Relaxed structures: C7H7N5O2S

Hydrostatic pressure was applied to C7H7N5O2S. The atoms and the lattice relaxed at each pressure.

C7H7N5O2S (P-1), relaxed in r2SCAN+D3(BJ):
{"group": "P-1", "cell": {"a": 6.819, "b": 7.107, "c": 10.16, "alpha": 88.69, "beta": 80.4, "gamma": 69.89}, "sites": [["C", "2i", 0.0979, 0.7208, 0.8606], ["C", "2i", 0.1618, 0.6566, 0.3708], ["C", "2i", 0.1747, 0.7268, 0.4942], ["C", "2i", 0.3245, 0.6341, 0.2634], ["C", "2i", 0.3505, 0.7742, 0.5124], ["C", "2i", 0.4853, 0.2489, 0.5937], ["C", "2i", 0.4997, 0.6817, 0.2822], ["H", "2i", 0.0255, 0.6201, 0.3556], ["H", "2i", 0.0467, 0.7447, 0.5767], ["H", "2i", 0.2183, 0.9257, 0.9123], ["H", "2i", 0.3119, 0.583, 0.1668], ["H", "2i", 0.3491, 0.2099, 0.5815], ["H", "2i", 0.3597, 0.8292, 0.6088], ["H", "2i", 0.3652, 0.6786, 0.9404], ["N", "2i", 0.0762, 0.1152, 0.1643], ["N", "2i", 0.1007, 0.5399, 0.833], ["N", "2i", 0.2101, 0.1575, 0.2141], ["N", "2i", 0.2374, 0.7777, 0.9088], ["N", "2i", 0.3427, 0.1723, 0.2605], ["O", "2i", 0.2192, 0.177, 0.8436], ["O", "2i", 0.3773, 0.3573, 0.9753], ["S", "2i", 0.2945, 0.3417, 0.8547]]}

C7H7N5O2S (P-1), relaxed in rVV10:
{"group": "P-1", "cell": {"a": 6.827, "b": 7.134, "c": 10.17, "alpha": 89.1, "beta": 80.74, "gamma": 70.11}, "sites": [["C", "2i", 0.096, 0.7229, 0.861], ["C", "2i", 0.1588, 0.6574, 0.3709], ["C", "2i", 0.1721, 0.7284, 0.4951], ["C", "2i", 0.3221, 0.6343, 0.2633], ["C", "2i", 0.3489, 0.7758, 0.514], ["C", "2i", 0.4861, 0.248, 0.5922], ["C", "2i", 0.4982, 0.682, 0.2829], ["H", "2i", 0.0218, 0.6208, 0.3551], ["H", "2i", 0.0435, 0.7468, 0.5776], ["H", "2i", 0.2176, 0.9303, 0.9122], ["H", "2i", 0.3091, 0.5825, 0.1662], ["H", "2i", 0.3492, 0.209, 0.5793], ["H", "2i", 0.3587, 0.8313, 0.611], ["H", "2i", 0.3645, 0.6838, 0.9429], ["N", "2i", 0.0794, 0.1134, 0.1645], ["N", "2i", 0.0982, 0.5412, 0.8331], ["N", "2i", 0.2135, 0.1566, 0.216], ["N", "2i", 0.236, 0.7816, 0.9099], ["N", "2i", 0.3473, 0.1708, 0.2642], ["O", "2i", 0.217, 0.1759, 0.842], ["O", "2i", 0.3776, 0.3569, 0.9777], ["S", "2i", 0.2943, 0.3415, 0.8548]]}

C7H7N5O2S (P-1), at 1.5 GPa, relaxed in r2SCAN+D3(BJ):
{"group": "P-1", "cell": {"a": 6.593, "b": 6.991, "c": 9.869, "alpha": 87.8, "beta": 80.19, "gamma": 68.76}, "sites": [["C", "2i", 0.0806, 0.7295, 0.8626], ["C", "2i", 0.1453, 0.6472, 0.3761], ["C", "2i", 0.148, 0.7276, 0.5014], ["C", "2i", 0.3174, 0.624, 0.2677], ["C", "2i", 0.3238, 0.7822, 0.5218], ["C", "2i", 0.493, 0.6782, 0.2885], ["C", "2i", 0.4991, 0.7556, 0.4155], ["H", "2i", 0.0092, 0.6047, 0.3599], ["H", "2i", 0.0112, 0.7479, 0.5836], ["H", "2i", 0.2024, 0.9354, 0.9179], ["H", "2i", 0.3106, 0.5682, 0.1686], ["H", "2i", 0.3239, 0.8462, 0.6198], ["H", "2i", 0.357, 0.6815, 0.9463], ["H", "2i", 0.3641, 0.2002, 0.571], ["N", "2i", 0.0885, 0.5456, 0.8313], ["N", "2i", 0.1038, 0.1022, 0.162], ["N", "2i", 0.2221, 0.7847, 0.9149], ["N", "2i", 0.2384, 0.1475, 0.2145], ["N", "2i", 0.3709, 0.1666, 0.2642], ["O", "2i", 0.2184, 0.1749, 0.8368], ["O", "2i", 0.3793, 0.3512, 0.9755], ["S", "2i", 0.2933, 0.3421, 0.8509]]}

C7H7N5O2S (P-1), at 1.5 GPa, relaxed in rVV10:
{"group": "P-1", "cell": {"a": 6.622, "b": 7.021, "c": 9.907, "alpha": 88.1, "beta": 80.4, "gamma": 68.91}, "sites": [["C", "2i", 0.0795, 0.7312, 0.863], ["C", "2i", 0.1427, 0.648, 0.3762], ["C", "2i", 0.1461, 0.7282, 0.5021], ["C", "2i", 0.3149, 0.6242, 0.2677], ["C", "2i", 0.3227, 0.7823, 0.5229], ["C", "2i", 0.491, 0.6781, 0.2891], ["C", "2i", 0.4981, 0.7554, 0.4165], ["H", "2i", 0.0061, 0.6055, 0.3597], ["H", "2i", 0.0092, 0.7486, 0.5843], ["H", "2i", 0.2018, 0.9394, 0.9177], ["H", "2i", 0.3076, 0.5681, 0.1684], ["H", "2i", 0.3237, 0.8461, 0.6213], ["H", "2i", 0.356, 0.686, 0.9487], ["H", "2i", 0.3645, 0.2009, 0.5695], ["N", "2i", 0.0872, 0.5465, 0.8315], ["N", "2i", 0.1058, 0.1008, 0.1621], ["N", "2i", 0.2208, 0.7881, 0.916], ["N", "2i", 0.2405, 0.1474, 0.2155], ["N", "2i", 0.3744, 0.1659, 0.266], ["O", "2i", 0.2181, 0.1736, 0.8354], ["O", "2i", 0.3802, 0.3509, 0.9775], ["S", "2i", 0.2941, 0.3419, 0.851]]}

C7H7N5O2S (P-1), at 3 GPa, relaxed in r2SCAN+D3(BJ):
{"group": "P-1", "cell": {"a": 6.478, "b": 6.907, "c": 9.67, "alpha": 87.05, "beta": 80.15, "gamma": 68.29}, "sites": [["C", "2i", 0.0713, 0.7352, 0.8636], ["C", "2i", 0.1337, 0.7312, 0.5049], ["C", "2i", 0.1378, 0.643, 0.379], ["C", "2i", 0.3097, 0.7889, 0.5267], ["C", "2i", 0.3156, 0.6176, 0.2703], ["C", "2i", 0.4915, 0.675, 0.2924], ["C", "2i", 0.4924, 0.7578, 0.4209], ["H", "2i", 0.0017, 0.5973, 0.3624], ["H", "2i", 0.0093, 0.2446, 0.4139], ["H", "2i", 0.1951, 0.941, 0.921], ["H", "2i", 0.3036, 0.8595, 0.6252], ["H", "2i", 0.3124, 0.5586, 0.1698], ["H", "2i", 0.3527, 0.6826, 0.95], ["H", "2i", 0.3702, 0.1959, 0.5648], ["N", "2i", 0.081, 0.5496, 0.8304], ["N", "2i", 0.1181, 0.0936, 0.1614], ["N", "2i", 0.2142, 0.7887, 0.9186], ["N", "2i", 0.2534, 0.1413, 0.2148], ["N", "2i", 0.3858, 0.1638, 0.2658], ["O", "2i", 0.2162, 0.1742, 0.8334], ["O", "2i", 0.3803, 0.3479, 0.9761], ["S", "2i", 0.2914, 0.3431, 0.8488]]}

C7H7N5O2S (P-1), at 3 GPa, relaxed in rVV10:
{"group": "P-1", "cell": {"a": 6.513, "b": 6.939, "c": 9.71, "alpha": 87.29, "beta": 80.33, "gamma": 68.5}, "sites": [["C", "2i", 0.0707, 0.7367, 0.864], ["C", "2i", 0.1318, 0.7327, 0.5053], ["C", "2i", 0.1354, 0.6441, 0.3791], ["C", "2i", 0.3088, 0.7895, 0.5276], ["C", "2i", 0.3136, 0.6174, 0.2705], ["C", "2i", 0.4899, 0.6745, 0.2932], ["C", "2i", 0.4917, 0.7575, 0.4218], ["H", "2i", 0.001, 0.4015, 0.6378], ["H", "2i", 0.0115, 0.2422, 0.4137], ["H", "2i", 0.1954, 0.9444, 0.9207], ["H", "2i", 0.3035, 0.8602, 0.6263], ["H", "2i", 0.31, 0.5578, 0.1698], ["H", "2i", 0.352, 0.6864, 0.9523], ["H", "2i", 0.3703, 0.1969, 0.5633], ["N", "2i", 0.0799, 0.5505, 0.8306], ["N", "2i", 0.1191, 0.0925, 0.1615], ["N", "2i", 0.2134, 0.7915, 0.9196], ["N", "2i", 0.2546, 0.1412, 0.2155], ["N", "2i", 0.3886, 0.1631, 0.2672], ["O", "2i", 0.2158, 0.1732, 0.8318], ["O", "2i", 0.3812, 0.3476, 0.9778], ["S", "2i", 0.2921, 0.3432, 0.8487]]}

C7H7N5O2S (P-1), at 6 GPa, relaxed in r2SCAN+D3(BJ):
{"group": "P-1", "cell": {"a": 6.331, "b": 6.769, "c": 9.374, "alpha": 86.01, "beta": 80.14, "gamma": 68.3}, "sites": [["C", "2i", 0.0623, 0.741, 0.865], ["C", "2i", 0.1163, 0.7404, 0.5088], ["C", "2i", 0.1308, 0.6382, 0.3835], ["C", "2i", 0.2928, 0.8023, 0.5331], ["C", "2i", 0.3173, 0.6078, 0.2751], ["C", "2i", 0.4868, 0.762, 0.4293], ["C", "2i", 0.4935, 0.67, 0.2993], ["H", "2i", 0.0051, 0.4124, 0.6333], ["H", "2i", 0.0365, 0.2269, 0.4129], ["H", "2i", 0.1932, 0.944, 0.9262], ["H", "2i", 0.2775, 0.8844, 0.6311], ["H", "2i", 0.3191, 0.5432, 0.1729], ["H", "2i", 0.3498, 0.6786, 0.9558], ["H", "2i", 0.3744, 0.1892, 0.5551], ["N", "2i", 0.0705, 0.554, 0.8292], ["N", "2i", 0.1304, 0.0829, 0.1608], ["N", "2i", 0.2089, 0.7898, 0.9239], ["N", "2i", 0.2689, 0.1323, 0.2144], ["N", "2i", 0.4025, 0.1589, 0.2665], ["O", "2i", 0.2088, 0.1729, 0.8275], ["O", "2i", 0.3809, 0.3412, 0.9757], ["S", "2i", 0.2861, 0.3438, 0.8448]]}

C7H7N5O2S (P-1), at 6 GPa, relaxed in rVV10:
{"group": "P-1", "cell": {"a": 6.375, "b": 6.805, "c": 9.406, "alpha": 86.06, "beta": 80.29, "gamma": 68.52}, "sites": [["C", "2i", 0.0619, 0.7429, 0.8652], ["C", "2i", 0.1149, 0.7421, 0.5087], ["C", "2i", 0.1296, 0.6382, 0.3837], ["C", "2i", 0.2919, 0.8033, 0.5334], ["C", "2i", 0.3166, 0.606, 0.2757], ["C", "2i", 0.4864, 0.7609, 0.4302], ["C", "2i", 0.4929, 0.668, 0.3003], ["H", "2i", 0.0063, 0.4125, 0.6333], ["H", "2i", 0.0386, 0.2232, 0.4137], ["H", "2i", 0.1939, 0.9471, 0.9261], ["H", "2i", 0.2768, 0.8864, 0.6313], ["H", "2i", 0.3183, 0.5404, 0.1734], ["H", "2i", 0.3488, 0.6819, 0.9583], ["H", "2i", 0.3744, 0.191, 0.5536], ["N", "2i", 0.0692, 0.5557, 0.8292], ["N", "2i", 0.1307, 0.0812, 0.1612], ["N", "2i", 0.2085, 0.7924, 0.9247], ["N", "2i", 0.2698, 0.1315, 0.2151], ["N", "2i", 0.4053, 0.1569, 0.2676], ["O", "2i", 0.208, 0.1731, 0.826], ["O", "2i", 0.3817, 0.3414, 0.9772], ["S", "2i", 0.2864, 0.345, 0.8446]]}
